Relaxed structures: BaRu2Ge2

Hydrostatic pressure was applied to BaRu2Ge2. The atoms and the lattice relaxed at each pressure.

BaRu2Ge2 (Fddd), relaxed in BEEF-vdW (VASP):
{"group": "Fddd", "origin": 2, "cell": {"a": 6.434, "b": 10.69, "c": 12.914}, "sites": [["Ba", "8b", 0.125, 0.125, 0.625], ["Ge", "16f", 0.125, 0.3018, 0.125], ["Ru", "16g", 0.125, 0.125, 0.0025]]}

BaRu2Ge2 (Fddd), at 1.5 GPa, relaxed in r2SCAN (VASP):
{"group": "Fddd", "origin": 2, "cell": {"a": 6.413, "b": 10.539, "c": 12.608}, "sites": [["Ba", "8b", 0.125, 0.125, 0.625], ["Ge", "16f", 0.125, 0.3019, 0.125], ["Ru", "16g", 0.125, 0.125, 0.0017]]}

BaRu2Ge2 (Fddd), at 1.5 GPa, relaxed in PBEsol (VASP):
{"group": "Fddd", "origin": 2, "cell": {"a": 6.231, "b": 10.46, "c": 12.714}, "sites": [["Ba", "8b", 0.125, 0.125, 0.625], ["Ge", "16f", 0.125, 0.3037, 0.125], ["Ru", "16g", 0.125, 0.125, 0.004]]}

BaRu2Ge2 (Fddd), at 1.5 GPa, relaxed in BEEF-vdW (VASP):
{"group": "Fddd", "origin": 2, "cell": {"a": 6.358, "b": 10.647, "c": 12.898}, "sites": [["Ba", "8b", 0.125, 0.125, 0.625], ["Ge", "16f", 0.125, 0.3025, 0.125], ["Ru", "16g", 0.125, 0.125, 0.0032]]}

BaRu2Ge2 (Fddd), at 3 GPa, relaxed in r2SCAN (VASP):
{"group": "Fddd", "origin": 2, "cell": {"a": 6.351, "b": 10.504, "c": 12.598}, "sites": [["Ba", "8b", 0.125, 0.125, 0.625], ["Ge", "16f", 0.125, 0.3024, 0.125], ["Ru", "16g", 0.125, 0.125, 0.0023]]}

BaRu2Ge2 (Fddd), at 3 GPa, relaxed in PBEsol (VASP):
{"group": "Fddd", "origin": 2, "cell": {"a": 6.163, "b": 10.429, "c": 12.711}, "sites": [["Ba", "8b", 0.125, 0.125, 0.625], ["Ge", "16f", 0.125, 0.3042, 0.125], ["Ru", "16g", 0.125, 0.125, 0.0046]]}

BaRu2Ge2 (Fddd), at 3 GPa, relaxed in BEEF-vdW (VASP):
{"group": "Fddd", "origin": 2, "cell": {"a": 6.286, "b": 10.608, "c": 12.885}, "sites": [["Ba", "8b", 0.125, 0.125, 0.625], ["Ge", "16f", 0.125, 0.3031, 0.125], ["Ru", "16g", 0.125, 0.125, 0.0038]]}

BaRu2Ge2 (Fddd), at 4.5 GPa, relaxed in r2SCAN (VASP):
{"group": "Fddd", "origin": 2, "cell": {"a": 6.29, "b": 10.472, "c": 12.591}, "sites": [["Ba", "8b", 0.125, 0.125, 0.625], ["Ge", "16f", 0.125, 0.3029, 0.125], ["Ru", "16g", 0.125, 0.125, 0.0028]]}

BaRu2Ge2 (Fddd), at 4.5 GPa, relaxed in PBEsol (VASP):
{"group": "Fddd", "origin": 2, "cell": {"a": 6.096, "b": 10.4, "c": 12.711}, "sites": [["Ba", "8b", 0.125, 0.125, 0.625], ["Ge", "16f", 0.125, 0.3048, 0.125], ["Ru", "16g", 0.125, 0.125, 0.0052]]}

BaRu2Ge2 (Fddd), at 4.5 GPa, relaxed in BEEF-vdW (VASP):
{"group": "Fddd", "origin": 2, "cell": {"a": 6.218, "b": 10.571, "c": 12.876}, "sites": [["Ba", "8b", 0.125, 0.125, 0.625], ["Ge", "16f", 0.125, 0.3036, 0.125], ["Ru", "16g", 0.125, 0.125, 0.0044]]}

BaRu2Ge2 (Fddd), at 6 GPa, relaxed in r2SCAN (VASP):
{"group": "Fddd", "origin": 2, "cell": {"a": 6.23, "b": 10.441, "c": 12.586}, "sites": [["Ba", "8b", 0.125, 0.125, 0.625], ["Ge", "16f", 0.125, 0.3034, 0.125], ["Ru", "16g", 0.125, 0.125, 0.0034]]}

BaRu2Ge2 (Fddd), at 6 GPa, relaxed in PBEsol (VASP):
{"group": "Fddd", "origin": 2, "cell": {"a": 6.03, "b": 10.373, "c": 12.714}, "sites": [["Ba", "8b", 0.125, 0.125, 0.625], ["Ge", "16f", 0.125, 0.3054, 0.125], ["Ru", "16g", 0.125, 0.125, 0.0059]]}

BaRu2Ge2 (Fddd), at 6 GPa, relaxed in BEEF-vdW (VASP):
{"group": "Fddd", "origin": 2, "cell": {"a": 6.153, "b": 10.536, "c": 12.868}, "sites": [["Ba", "8b", 0.125, 0.125, 0.625], ["Ge", "16f", 0.125, 0.3042, 0.125], ["Ru", "16g", 0.125, 0.125, 0.005]]}
